Relaxed structures: Cu3S2Se

In Cu3S2Se, every S atom was replaced by O or Te. Each began in the structure of Cu3S2Se, and the atoms and the lattice relaxed within its symmetry.

Cu3O2Se (P-6m2), unstable to distortion according to a learned potential, relaxed in PBEsol (VASP):
{"group": "P-6m2", "cell": {"a": 3.466, "c": 15.39}, "sites": [["Cu", "1d", "1/3", "2/3", 0.5], ["Cu", "1e", "2/3", "1/3", 0], ["Cu", "2h", "1/3", "2/3", 0.127], ["Cu", "2i", "2/3", "1/3", 0.3712], ["O", "1c", "1/3", "2/3", 0], ["O", "1f", "2/3", "1/3", 0.5], ["O", "2g", 0, 0, 0.3222], ["Se", "2g", 0, 0, 0.2023]]}
